Relaxed structures: WO2

Films of WO2 with (001) faces were cut to different thicknesses. Each has the bulk's composition, and bare surfaces. The in-plane lattice was held at the bulk's, and all atoms relaxed.

The (001) surface of WO2 (P42/mnm), 5.3 Å film, relaxed in PBEsol:
12
Lattice="4.9547 0 0 0 4.9547 0 0 0 17.0061" pbc="T T F"
O 1.341 1.341 6.564
O 3.614 3.614 6.564
W 0 0 6.797
W 2.477 2.477 7.739
O 3.846 1.108 7.834
O 1.108 3.846 7.834
O 1.369 1.369 9.172
O 3.586 3.586 9.172
W 0 0 9.267
W 2.477 2.477 10.209
O 3.818 1.136 10.442
O 1.136 3.818 10.442

The (001) surface of WO2 (P42/mnm), 6.7 Å film, relaxed in PBEsol:
15
Lattice="4.9547 0 0 0 4.9547 0 0 0 18.3414" pbc="T T F"
O 1.339 1.339 6.595
O 3.615 3.615 6.595
W 0 0 6.664
O 3.857 1.098 7.803
O 1.098 3.857 7.803
W 2.477 2.477 7.852
W 0 0 9.171
O 1.387 1.387 9.171
O 3.567 3.567 9.171
O 3.857 1.098 10.538
W 2.477 2.477 10.49
O 1.098 3.857 10.538
W 0 0 11.677
O 1.339 1.339 11.746
O 3.615 3.615 11.746

The (001) surface of WO2 (P42/mnm), 8.0 Å film, relaxed in PBEsol:
18
Lattice="4.9547 0 0 0 4.9547 0 0 0 19.6768" pbc="T T F"
O 1.355 1.355 6.483
O 3.599 3.599 6.483
W 0 0 6.706
W 2.477 2.477 7.585
O 3.846 1.109 7.816
O 1.109 3.846 7.816
W 0 0 9.148
O 1.451 1.451 9.106
O 3.504 3.504 9.106
W 2.477 2.477 10.528
O 3.928 1.026 10.571
O 1.026 3.928 10.571
O 1.369 1.369 11.861
O 3.586 3.586 11.861
W 0 0 12.092
W 2.477 2.477 12.97
O 3.833 1.122 13.194
O 1.122 3.833 13.194

The (001) surface of WO2 (P42/mnm), 9.3 Å film, relaxed in PBEsol:
21
Lattice="4.9547 0 0 0 4.9547 0 0 0 21.0121" pbc="T T F"
O 1.357 1.357 6.55
O 3.597 3.597 6.55
W 0 0 6.702
O 3.852 1.102 7.813
W 2.477 2.477 7.756
O 1.102 3.852 7.813
W 0 0 9.122
O 1.399 1.399 9.149
O 3.556 3.556 9.149
O 3.891 1.064 10.506
W 2.477 2.477 10.506
O 1.064 3.891 10.506
W 0 0 11.89
O 1.399 1.399 11.863
O 3.556 3.556 11.863
O 3.852 1.102 13.2
O 1.102 3.852 13.2
W 2.477 2.477 13.256
W 0 0 14.31
O 1.357 1.357 14.462
O 3.597 3.597 14.462
